Relaxed structures: Sn4GeSeTe4

In Sn4GeSeTe4, every Ge atom was replaced by Cd, Hg or Pb. Each began in the structure of Sn4GeSeTe4, and the atoms and the lattice relaxed within its symmetry.

Sn4GeSeTe4 (R3m), relaxed in PBEsol:
{"group": "R3m", "cell": {"a": 4.338, "c": 53.561}, "sites": [["Ge", "3a", 0, 0, 0.1967], ["Se", "3a", 0, 0, 0.5006], ["Sn", "3a", 0, 0, 0.4028], ["Sn", "3a", 0, 0, 0.5958], ["Sn", "3a", 0, 0, 0.8063], ["Sn", "3a", 0, 0, 0.9993], ["Te", "3a", 0, 0, 0.1022], ["Te", "3a", 0, 0, 0.2953], ["Te", "3a", 0, 0, 0.6987], ["Te", "3a", 0, 0, 0.8916]]}

Sn4GeSeTe4 (R3m), relaxed in r2SCAN+rVV10:
{"group": "R3m", "cell": {"a": 4.357, "c": 54.859}, "sites": [["Ge", "3a", 0, 0, 0.8018], ["Se", "3a", 0, 0, 0.5011], ["Sn", "3a", 0, 0, 0.1932], ["Sn", "3a", 0, 0, 0.4029], ["Sn", "3a", 0, 0, 0.5964], ["Sn", "3a", 0, 0, 0.9996], ["Te", "3a", 0, 0, 0.1089], ["Te", "3a", 0, 0, 0.3023], ["Te", "3a", 0, 0, 0.7055], ["Te", "3a", 0, 0, 0.8991]]}

Sn4GeSeTe4 (R3m), relaxed in HSE06:
{"group": "R3m", "cell": {"a": 4.367, "c": 55.678}, "sites": [["Ge", "3a", 0, 0, 0.1986], ["Se", "3a", 0, 0, 0.4986], ["Sn", "3a", 0, 0, 0.0008], ["Sn", "3a", 0, 0, 0.4039], ["Sn", "3a", 0, 0, 0.5976], ["Sn", "3a", 0, 0, 0.8071], ["Te", "3a", 0, 0, 0.1004], ["Te", "3a", 0, 0, 0.2942], ["Te", "3a", 0, 0, 0.6973], ["Te", "3a", 0, 0, 0.8908]]}

Sn4GeSeTe4 (R3m), relaxed in HSE12:
{"group": "R3m", "cell": {"a": 4.358, "c": 56.104}, "sites": [["Ge", "3a", 0, 0, 0.1989], ["Se", "3a", 0, 0, 0.4983], ["Sn", "3a", 0, 0, 0.001], ["Sn", "3a", 0, 0, 0.4041], ["Sn", "3a", 0, 0, 0.5979], ["Sn", "3a", 0, 0, 0.8073], ["Te", "3a", 0, 0, 0.1001], ["Te", "3a", 0, 0, 0.294], ["Te", "3a", 0, 0, 0.697], ["Te", "3a", 0, 0, 0.8907]]}

Sn4CdSeTe4 (R3m), relaxed in PBEsol:
{"group": "R3m", "cell": {"a": 4.373, "c": 52.914}, "sites": [["Cd", "3a", 0, 0, 0.8045], ["Se", "3a", 0, 0, 0.4982], ["Sn", "3a", 0, 0, 0.002], ["Sn", "3a", 0, 0, 0.1955], ["Sn", "3a", 0, 0, 0.4049], ["Sn", "3a", 0, 0, 0.5987], ["Te", "3a", 0, 0, 0.1063], ["Te", "3a", 0, 0, 0.3002], ["Te", "3a", 0, 0, 0.7033], ["Te", "3a", 0, 0, 0.8971]]}

Sn4CdSeTe4 (R3m), relaxed in r2SCAN+rVV10:
{"group": "R3m", "cell": {"a": 4.396, "c": 53.42}, "sites": [["Cd", "3a", 0, 0, 0.195], ["Se", "3a", 0, 0, 0.5022], ["Sn", "3a", 0, 0, 0.4009], ["Sn", "3a", 0, 0, 0.595], ["Sn", "3a", 0, 0, 0.8039], ["Sn", "3a", 0, 0, 0.9978], ["Te", "3a", 0, 0, 0.1031], ["Te", "3a", 0, 0, 0.2971], ["Te", "3a", 0, 0, 0.7001], ["Te", "3a", 0, 0, 0.8942]]}

Sn4CdSeTe4 (R3m), relaxed in HSE06:
{"group": "R3m", "cell": {"a": 4.404, "c": 55.06}, "sites": [["Cd", "3a", 0, 0, 0.1914], ["Se", "3a", 0, 0, 0.505], ["Sn", "3a", 0, 0, 0.3988], ["Sn", "3a", 0, 0, 0.5939], ["Sn", "3a", 0, 0, 0.8017], ["Sn", "3a", 0, 0, 0.9962], ["Te", "3a", 0, 0, 0.1044], ["Te", "3a", 0, 0, 0.2992], ["Te", "3a", 0, 0, 0.7017], ["Te", "3a", 0, 0, 0.8968]]}

Sn4CdSeTe4 (R3m), relaxed in HSE12:
{"group": "R3m", "cell": {"a": 4.394, "c": 55.87}, "sites": [["Cd", "3a", 0, 0, 0.1903], ["Se", "3a", 0, 0, 0.5059], ["Sn", "3a", 0, 0, 0.3982], ["Sn", "3a", 0, 0, 0.5937], ["Sn", "3a", 0, 0, 0.801], ["Sn", "3a", 0, 0, 0.9958], ["Te", "3a", 0, 0, 0.1048], ["Te", "3a", 0, 0, 0.2998], ["Te", "3a", 0, 0, 0.7021], ["Te", "3a", 0, 0, 0.8976]]}

Sn4HgSeTe4 (R3m), unstable to distortion according to a learned potential, relaxed in PBEsol:
{"group": "R3m", "cell": {"a": 4.379, "c": 52.746}, "sites": [["Hg", "3a", 0, 0, 0.8038], ["Se", "3a", 0, 0, 0.5], ["Sn", "3a", 0, 0, 0.0019], ["Sn", "3a", 0, 0, 0.195], ["Sn", "3a", 0, 0, 0.4049], ["Sn", "3a", 0, 0, 0.5984], ["Te", "3a", 0, 0, 0.1055], ["Te", "3a", 0, 0, 0.3004], ["Te", "3a", 0, 0, 0.7033], ["Te", "3a", 0, 0, 0.8975]]}

Sn4HgSeTe4 (R3m), unstable to distortion according to a learned potential, relaxed in r2SCAN+rVV10:
{"group": "R3m", "cell": {"a": 4.408, "c": 53.098}, "sites": [["Hg", "3a", 0, 0, 0.197], ["Se", "3a", 0, 0, 0.4994], ["Sn", "3a", 0, 0, 0.4017], ["Sn", "3a", 0, 0, 0.5953], ["Sn", "3a", 0, 0, 0.8051], ["Sn", "3a", 0, 0, 0.9983], ["Te", "3a", 0, 0, 0.102], ["Te", "3a", 0, 0, 0.2965], ["Te", "3a", 0, 0, 0.6992], ["Te", "3a", 0, 0, 0.8948]]}

Sn4HgSeTe4 (R3m), unstable to distortion according to a learned potential, relaxed in HSE06:
{"group": "R3m", "cell": {"a": 4.437, "c": 54.621}, "sites": [["Hg", "3a", 0, 0, 0.2019], ["Se", "3a", 0, 0, 0.4976], ["Sn", "3a", 0, 0, 0.0001], ["Sn", "3a", 0, 0, 0.4031], ["Sn", "3a", 0, 0, 0.5974], ["Sn", "3a", 0, 0, 0.8063], ["Te", "3a", 0, 0, 0.0997], ["Te", "3a", 0, 0, 0.2943], ["Te", "3a", 0, 0, 0.6969], ["Te", "3a", 0, 0, 0.892]]}

Sn4HgSeTe4 (R3m), unstable to distortion according to a learned potential, relaxed in HSE12:
{"group": "R3m", "cell": {"a": 4.434, "c": 55.265}, "sites": [["Hg", "3a", 0, 0, 0.797], ["Se", "3a", 0, 0, 0.503], ["Sn", "3a", 0, 0, 0.1935], ["Sn", "3a", 0, 0, 0.4021], ["Sn", "3a", 0, 0, 0.5965], ["Sn", "3a", 0, 0, 0.9993], ["Te", "3a", 0, 0, 0.1089], ["Te", "3a", 0, 0, 0.3035], ["Te", "3a", 0, 0, 0.7061], ["Te", "3a", 0, 0, 0.9008]]}

Sn4PbSeTe4 (R3m), relaxed in PBEsol:
{"group": "R3m", "cell": {"a": 4.421, "c": 54.1}, "sites": [["Pb", "3a", 0, 0, 0.8045], ["Se", "3a", 0, 0, 0.5029], ["Sn", "3a", 0, 0, 0.0006], ["Sn", "3a", 0, 0, 0.1984], ["Sn", "3a", 0, 0, 0.4015], ["Sn", "3a", 0, 0, 0.5996], ["Te", "3a", 0, 0, 0.1021], ["Te", "3a", 0, 0, 0.3004], ["Te", "3a", 0, 0, 0.7013], ["Te", "3a", 0, 0, 0.8994]]}

Sn4PbSeTe4 (R3m), relaxed in r2SCAN+rVV10:
{"group": "R3m", "cell": {"a": 4.449, "c": 54.762}, "sites": [["Pb", "3a", 0, 0, 0.1942], ["Se", "3a", 0, 0, 0.4988], ["Sn", "3a", 0, 0, 0.399], ["Sn", "3a", 0, 0, 0.5973], ["Sn", "3a", 0, 0, 0.8002], ["Sn", "3a", 0, 0, 0.9981], ["Te", "3a", 0, 0, 0.1017], ["Te", "3a", 0, 0, 0.2999], ["Te", "3a", 0, 0, 0.7007], ["Te", "3a", 0, 0, 0.8993]]}

Sn4PbSeTe4 (R3m), relaxed in HSE06:
{"group": "R3m", "cell": {"a": 4.46, "c": 55.697}, "sites": [["Pb", "3a", 0, 0, 0.1935], ["Se", "3a", 0, 0, 0.4998], ["Sn", "3a", 0, 0, 0.3981], ["Sn", "3a", 0, 0, 0.5967], ["Sn", "3a", 0, 0, 0.7991], ["Sn", "3a", 0, 0, 0.9974], ["Te", "3a", 0, 0, 0.1023], ["Te", "3a", 0, 0, 0.3007], ["Te", "3a", 0, 0, 0.7014], ["Te", "3a", 0, 0, 0.9002]]}

Sn4PbSeTe4 (R3m), relaxed in HSE12:
{"group": "R3m", "cell": {"a": 4.454, "c": 55.923}, "sites": [["Pb", "3a", 0, 0, 0.1932], ["Se", "3a", 0, 0, 0.5001], ["Sn", "3a", 0, 0, 0.3979], ["Sn", "3a", 0, 0, 0.5965], ["Sn", "3a", 0, 0, 0.7989], ["Sn", "3a", 0, 0, 0.9971], ["Te", "3a", 0, 0, 0.1025], ["Te", "3a", 0, 0, 0.301], ["Te", "3a", 0, 0, 0.7017], ["Te", "3a", 0, 0, 0.9005]]}

Sn4CdSeTe4 (R3m), held on the lattice of Sn4GeSeTe4, relaxed in r2SCAN:
{"group": "R3m", "cell": {"a": 4.374, "c": 56.088}, "sites": [["Cd", "3a", 0, 0, 0.1913], ["Se", "3a", 0, 0, 0.5053], ["Sn", "3a", 0, 0, 0.3986], ["Sn", "3a", 0, 0, 0.5938], ["Sn", "3a", 0, 0, 0.8015], ["Sn", "3a", 0, 0, 0.9961], ["Te", "3a", 0, 0, 0.1045], ["Te", "3a", 0, 0, 0.2994], ["Te", "3a", 0, 0, 0.7018], ["Te", "3a", 0, 0, 0.8969]]}

Sn4CdSeTe4 (R3m), held on the lattice of Sn4GeSeTe4, relaxed in PBEsol:
{"group": "R3m", "cell": {"a": 4.337, "c": 53.593}, "sites": [["Cd", "3a", 0, 0, 0.8047], ["Se", "3a", 0, 0, 0.4981], ["Sn", "3a", 0, 0, 0.002], ["Sn", "3a", 0, 0, 0.1957], ["Sn", "3a", 0, 0, 0.4049], ["Sn", "3a", 0, 0, 0.5988], ["Te", "3a", 0, 0, 0.1062], ["Te", "3a", 0, 0, 0.3001], ["Te", "3a", 0, 0, 0.7031], ["Te", "3a", 0, 0, 0.897]]}

Sn4CdSeTe4 (R3m), held on the lattice of Sn4GeSeTe4, relaxed in r2SCAN+rVV10:
{"group": "R3m", "cell": {"a": 4.356, "c": 54.92}, "sites": [["Cd", "3a", 0, 0, 0.8067], ["Se", "3a", 0, 0, 0.4964], ["Sn", "3a", 0, 0, 0.0031], ["Sn", "3a", 0, 0, 0.1972], ["Sn", "3a", 0, 0, 0.4057], ["Sn", "3a", 0, 0, 0.6002], ["Te", "3a", 0, 0, 0.1046], ["Te", "3a", 0, 0, 0.2991], ["Te", "3a", 0, 0, 0.7018], ["Te", "3a", 0, 0, 0.8961]]}

Sn4CdSeTe4 (R3m), held on the lattice of Sn4GeSeTe4, relaxed in HSE06:
{"group": "R3m", "cell": {"a": 4.366, "c": 55.706}, "sites": [["Cd", "3a", 0, 0, 0.1913], ["Se", "3a", 0, 0, 0.5052], ["Sn", "3a", 0, 0, 0.3987], ["Sn", "3a", 0, 0, 0.5939], ["Sn", "3a", 0, 0, 0.8016], ["Sn", "3a", 0, 0, 0.9961], ["Te", "3a", 0, 0, 0.1045], ["Te", "3a", 0, 0, 0.2993], ["Te", "3a", 0, 0, 0.7017], ["Te", "3a", 0, 0, 0.8969]]}

Sn4CdSeTe4 (R3m), held on the lattice of Sn4GeSeTe4, relaxed in HSE12:
{"group": "R3m", "cell": {"a": 4.356, "c": 56.135}, "sites": [["Cd", "3a", 0, 0, 0.8094], ["Se", "3a", 0, 0, 0.4942], ["Sn", "3a", 0, 0, 0.0041], ["Sn", "3a", 0, 0, 0.1989], ["Sn", "3a", 0, 0, 0.4063], ["Sn", "3a", 0, 0, 0.6017], ["Te", "3a", 0, 0, 0.1026], ["Te", "3a", 0, 0, 0.298], ["Te", "3a", 0, 0, 0.7003], ["Te", "3a", 0, 0, 0.8953]]}
